Relaxed structures: Li4SeO5

Films of Li4SeO5 with (001) faces were cut to different thicknesses. Each has the bulk's composition, and bare surfaces. The in-plane lattice was held at the bulk's, and all atoms relaxed.

Li4SeO5 (C2/c), relaxed in HSE06 (VASP):
{"group": "C2/c", "cell": {"a": 8.701, "b": 5.733, "c": 7.814, "beta": 98.16}, "sites": [["Li", "8f", 0.1054, 0.1723, 0.4431], ["Li", "8f", 0.1987, 0.3367, 0.1469], ["O", "4e", 0, 0.3736, 0.25], ["O", "8f", 0.0887, 0.1787, 0.9254], ["O", "8f", 0.1765, 0.3279, 0.6599], ["Se", "4e", 0, 0.3278, 0.75]]}

Li4SeO5 (C2/c), relaxed in PBEsol (VASP):
{"group": "C2/c", "cell": {"a": 8.712, "b": 5.748, "c": 7.83, "beta": 98.09}, "sites": [["Li", "8f", 0.1055, 0.1718, 0.4432], ["Li", "8f", 0.1982, 0.3353, 0.146], ["O", "4e", 0, 0.3693, 0.25], ["O", "8f", 0.0894, 0.1774, 0.9277], ["O", "8f", 0.1786, 0.3286, 0.6594], ["Se", "4e", 0, 0.3284, 0.75]]}

The (001) surface of Li4SeO5 (C2/c), 3.9 Å film, relaxed in HSE06 (VASP):
10
Lattice="5.2107 -0.004 0 -2.0549 4.7884 0 0 0 15.9958" pbc="T T F"
O 1.237 0.321 6.684
Li 3.682 3.338 6.752
O -0.071 2.369 7.33
Li 0.712 4.054 7.284
Se 1.242 1.382 7.998
O 2.222 2.868 7.998
O 2.666 0.564 8.666
Li 3.906 1.947 8.711
Li 2.079 4.395 9.244
O 0.268 0.961 9.312

The (001) surface of Li4SeO5 (C2/c), 3.9 Å film, relaxed in PBEsol (VASP):
10
Lattice="5.2186 0.0006 0 -2.0538 4.7975 0 0 0 15.9958" pbc="T T F"
O 1.244 0.312 6.661
Li 3.676 3.349 6.734
O -0.08 2.381 7.318
Li 0.73 4.064 7.279
Se 1.24 1.38 7.998
O 2.241 2.897 7.998
O 2.68 0.56 8.678
Li 3.909 1.967 8.717
O 0.257 0.962 9.335
Li 2.092 4.394 9.262

The (001) surface of Li4SeO5 (C2/c), 3.9 Å film, relaxed in r2SCAN (VASP):
10
Lattice="5.1965 0.0055 0 -2.0406 4.779 0 0 0 15.9958" pbc="T T F"
O 1.233 0.316 6.67
Li 3.667 3.339 6.738
O -0.079 2.374 7.328
Li 0.73 4.054 7.27
Se 1.238 1.378 7.998
O 2.23 2.883 7.998
O 2.672 0.559 8.668
Li 3.897 1.964 8.726
O 0.263 0.955 9.326
Li 2.084 4.383 9.258

The (001) surface of Li4SeO5 (C2/c), 7.8 Å film, relaxed in HSE06 (VASP):
20
Lattice="5.2107 -0.004 0 -2.0549 4.7884 0 0 0 19.8716" pbc="T T F"
O 1.241 0.293 6.711
Li 3.699 3.3 6.727
O -0.101 2.336 7.366
Li 0.736 4.045 7.368
O 2.225 2.836 7.867
Se 1.243 1.401 7.972
O 2.64 0.555 8.735
Li 3.871 1.982 8.853
O 0.33 1.024 9.378
Li 2.287 4.176 9.499
Li 1.789 0.001 10.373
O 3.745 3.153 10.494
Li 0.205 2.195 11.019
O 1.435 3.622 11.136
Se 2.832 2.776 11.899
O 1.851 1.341 12.004
Li 3.34 0.133 12.504
O 4.177 1.842 12.506
Li 0.377 0.877 13.145
O 2.835 3.885 13.161

The (001) surface of Li4SeO5 (C2/c), 7.8 Å film, relaxed in PBEsol (VASP):
20
Lattice="5.2186 0.0006 0 -2.0538 4.7975 0 0 0 19.8716" pbc="T T F"
O 1.244 0.285 6.681
Li 3.686 3.31 6.709
O -0.119 2.344 7.353
Li 0.736 4.052 7.357
O 2.234 2.863 7.867
Se 1.239 1.401 7.966
O 2.655 0.548 8.739
Li 3.869 1.996 8.857
O 0.315 1.017 9.393
Li 2.292 4.188 9.49
Li 1.794 0.003 10.382
O 3.771 3.174 10.479
Li 0.217 2.194 11.015
O 1.431 3.643 11.133
Se 2.846 2.79 11.905
O 1.852 1.328 12.004
Li 3.35 0.139 12.514
O 4.205 1.846 12.518
Li 0.399 0.88 13.163
O 2.842 3.906 13.191

The (001) surface of Li4SeO5 (C2/c), 7.8 Å film, relaxed in r2SCAN (VASP):
20
Lattice="5.1965 0.0055 0 -2.0406 4.779 0 0 0 19.8716" pbc="T T F"
O 1.251 0.294 6.702
Li 3.695 3.306 6.714
O -0.099 2.346 7.366
Li 0.756 4.048 7.359
O 2.243 2.854 7.875
Se 1.252 1.406 7.976
O 2.661 0.552 8.744
Li 3.87 1.999 8.86
O 0.332 1.021 9.39
Li 2.282 4.195 9.498
Li -0.251 4.764 10.374
O 3.74 3.159 10.481
Li 0.203 2.181 11.012
O 1.412 3.628 11.128
Se 2.82 2.774 11.895
O 1.83 1.326 11.997
Li 3.317 0.132 12.513
O 4.171 1.834 12.505
Li 0.377 0.874 13.157
O 2.821 3.886 13.17

The (001) surface of Li4SeO5 (C2/c), 11.6 Å film, relaxed in HSE06 (VASP):
30
Lattice="5.2107 -0.004 0 -2.0549 4.7884 0 0 0 23.7475" pbc="T T F"
O 1.24 0.291 6.699
Li 3.693 3.297 6.721
O -0.101 2.334 7.352
Li 0.733 4.041 7.356
O 2.223 2.836 7.87
Se 1.242 1.399 7.962
O 2.644 0.551 8.719
Li 3.873 1.979 8.842
O 0.33 1.025 9.366
Li 2.287 4.202 9.501
Li 1.818 0.012 10.37
O 3.766 3.156 10.509
Li 0.222 2.179 11.071
O 1.457 3.672 11.174
O 1.874 1.34 11.874
Se 2.816 2.767 11.874
O 4.182 1.874 12.574
Li 3.296 0.151 12.677
O 2.799 3.794 13.238
Li 0.675 0.766 13.378
Li -0.868 2.85 14.247
O 0.137 4.585 14.382
Li 1.675 3.429 14.906
O 0.846 1.737 15.028
Se 2.177 0.783 15.786
O 3.112 2.25 15.878
Li -0.405 1.358 16.391
O 1.511 4.704 16.396
O 1.159 0.344 17.048
Li 2.958 3.782 17.026

The (001) surface of Li4SeO5 (C2/c), 11.6 Å film, relaxed in PBEsol (VASP):
30
Lattice="5.2186 0.0006 0 -2.0538 4.7975 0 0 0 23.7475" pbc="T T F"
O 1.258 0.288 6.668
Li 3.699 3.313 6.702
O -0.103 2.347 7.341
Li 0.753 4.052 7.342
O 2.248 2.864 7.869
Se 1.253 1.4 7.957
O 2.671 0.545 8.723
Li 3.884 1.997 8.843
O 0.326 1.014 9.378
Li 2.293 4.206 9.488
Li -0.228 4.797 10.371
O 3.784 3.167 10.491
Li 0.222 2.17 11.063
O 1.443 3.684 11.165
O 1.863 1.322 11.874
Se 2.818 2.77 11.874
O 4.2 1.866 12.583
Li 3.289 0.147 12.684
O 2.803 3.814 13.256
Li 0.662 0.767 13.376
Li -0.873 2.852 14.259
O 0.132 4.585 14.369
Li 1.688 3.445 14.904
O 0.831 1.759 15.024
Se 2.175 0.791 15.791
O 3.129 2.283 15.879
Li -0.409 1.376 16.406
O 1.526 4.716 16.407
Li 2.971 3.794 17.045
O 1.151 0.359 17.08

The (001) surface of Li4SeO5 (C2/c), 11.6 Å film, relaxed in r2SCAN (VASP):
30
Lattice="5.1965 0.0055 0 -2.0406 4.779 0 0 0 23.7475" pbc="T T F"
O 1.253 0.288 6.7
Li 3.695 3.303 6.723
O -0.095 2.34 7.365
Li 0.76 4.039 7.355
O 2.245 2.848 7.886
Se 1.254 1.397 7.978
O 2.669 0.544 8.736
Li 3.873 1.996 8.857
O 0.335 1.012 9.388
Li 2.285 4.203 9.491
Li -0.204 4.766 10.386
O 3.764 3.153 10.502
Li 0.22 2.155 11.062
O 1.434 3.668 11.167
O 1.857 1.32 11.874
Se 2.805 2.758 11.874
O 4.181 1.856 12.58
Li 3.269 0.144 12.686
O 2.791 3.795 13.246
Li 0.64 0.776 13.362
Li -0.857 2.843 14.256
O 0.133 4.579 14.36
Li 1.685 3.44 14.891
O 0.824 1.761 15.011
Se 2.165 0.796 15.77
O 3.11 2.278 15.861
Li -0.408 1.377 16.393
O 1.522 4.706 16.382
O 1.146 0.358 17.047
Li 2.956 3.79 17.024

The (001) surface of Li4SeO5 (C2/c), 15.5 Å film, relaxed in HSE06 (VASP):
40
Lattice="5.2107 -0.004 0 -2.0549 4.7884 0 0 0 27.6234" pbc="T T F"
O 1.255 0.281 6.716
Li 3.711 3.287 6.743
O -0.085 2.325 7.373
Li 0.754 4.031 7.37
O 2.239 2.825 7.885
Se 1.258 1.388 7.98
O 2.658 0.541 8.736
Li 3.886 1.969 8.863
O 0.345 1.009 9.382
Li 2.3 4.192 9.506
Li -0.22 4.772 10.383
O 3.765 3.142 10.514
Li 0.22 2.155 11.071
O 1.452 3.653 11.171
O 1.87 1.327 11.89
Se 2.813 2.754 11.877
O 4.18 1.858 12.573
Li 3.287 0.135 12.675
O 2.801 3.791 13.229
Li 0.64 0.757 13.377
Li -0.855 2.818 14.246
O 0.14 4.568 14.394
Li 1.709 3.436 14.948
O 0.816 1.713 15.051
Se 2.183 0.816 15.747
O 3.126 2.244 15.734
O 1.489 4.706 16.452
Li -0.435 1.42 16.552
O 1.231 0.429 17.11
Li 3.161 3.587 17.241
Li 0.641 4.167 18.117
O -0.56 2.565 18.241
Li 1.11 1.601 18.76
O 2.337 3.029 18.888
Se 3.738 2.183 19.644
O 2.757 0.746 19.739
O -0.13 1.25 20.25
Li 2.187 4.328 20.253
Li 1.285 0.284 20.88
O 3.741 3.29 20.907

The (001) surface of Li4SeO5 (C2/c), 15.5 Å film, relaxed in PBEsol (VASP):
40
Lattice="5.2186 0.0006 0 -2.0538 4.7975 0 0 0 27.6234" pbc="T T F"
O 1.261 0.278 6.663
Li 3.702 3.305 6.699
O -0.1 2.338 7.337
Li 0.756 4.043 7.337
O 2.251 2.855 7.863
Se 1.255 1.391 7.952
O 2.673 0.536 8.719
Li 3.887 1.987 8.838
O 0.328 1.005 9.374
Li 2.295 4.196 9.483
Li -0.226 4.787 10.368
O 3.784 3.157 10.482
Li 0.225 2.159 11.054
O 1.443 3.672 11.156
O 1.864 1.313 11.879
Se 2.821 2.762 11.867
O 4.205 1.855 12.57
Li 3.294 0.135 12.673
O 2.809 3.81 13.243
Li 0.647 0.758 13.373
Li -0.859 2.824 14.25
O 0.144 4.571 14.38
Li 1.713 3.448 14.95
O 0.801 1.728 15.054
O 3.143 2.271 15.745
Se 2.185 0.822 15.756
O 1.51 4.709 16.467
Li -0.437 1.424 16.569
O 1.223 0.426 17.141
Li 3.179 3.593 17.256
Li 0.657 4.185 18.141
O -0.54 2.578 18.25
Li 1.12 1.596 18.785
O 2.333 3.047 18.904
Se 3.751 2.193 19.671
O 2.756 0.729 19.76
O -0.112 1.245 20.287
Li 2.197 4.338 20.286
Li 1.305 0.278 20.925
O 3.746 3.305 20.96

The (001) surface of Li4SeO5 (C2/c), 15.5 Å film, relaxed in r2SCAN (VASP):
40
Lattice="5.1965 0.0055 0 -2.0406 4.779 0 0 0 27.6234" pbc="T T F"
O 1.267 0.29 6.712
Li 3.705 3.31 6.735
O -0.085 2.339 7.38
Li 0.767 4.035 7.375
O 2.255 2.846 7.901
Se 1.265 1.395 7.991
O 2.678 0.541 8.752
Li 3.887 1.988 8.861
O 0.343 1.004 9.398
Li 2.284 4.196 9.512
Li -0.205 4.747 10.389
O 3.767 3.141 10.508
Li 0.227 2.135 11.081
O 1.435 3.649 11.176
O 1.862 1.305 11.891
Se 2.811 2.744 11.88
O 4.188 1.84 12.581
Li 3.282 0.13 12.686
O 2.801 3.788 13.243
Li 0.636 0.747 13.375
Li -0.843 2.823 14.248
O 0.147 4.566 14.38
Li 1.707 3.445 14.938
O 0.8 1.735 15.043
Se 2.178 0.832 15.744
O 3.126 2.271 15.733
O 1.513 4.706 16.448
Li -0.435 1.435 16.542
O 1.221 0.435 17.116
Li 3.153 3.607 17.234
Li 0.664 4.159 18.111
O -0.551 2.566 18.225
Li 1.102 1.588 18.763
O 2.311 3.035 18.871
Se 3.724 2.18 19.632
O 2.734 0.729 19.723
O -0.122 1.231 20.244
Li 2.181 4.319 20.248
Li 1.284 0.265 20.888
O 3.722 3.285 20.911
